Relaxed structures: La2CoCuSb4

In La2CoCuSb4, every Co atom was replaced by Ni, Rh or Ir. Each began in the structure of La2CoCuSb4, and the atoms and the lattice relaxed within its symmetry.

La2IrCuSb4 (P-4m2), unstable to distortion according to a learned potential, relaxed in PBEsol (VASP):
{"group": "P-4m2", "cell": {"a": 4.44, "c": 9.908}, "sites": [["Cu", "1d", 0, 0, 0.5], ["Ir", "1c", 0.5, 0.5, 0.5], ["La", "2g", 0, 0.5, 0.7434], ["Sb", "1a", 0, 0, 0], ["Sb", "1b", 0.5, 0.5, 0], ["Sb", "2g", 0, 0.5, 0.356]]}
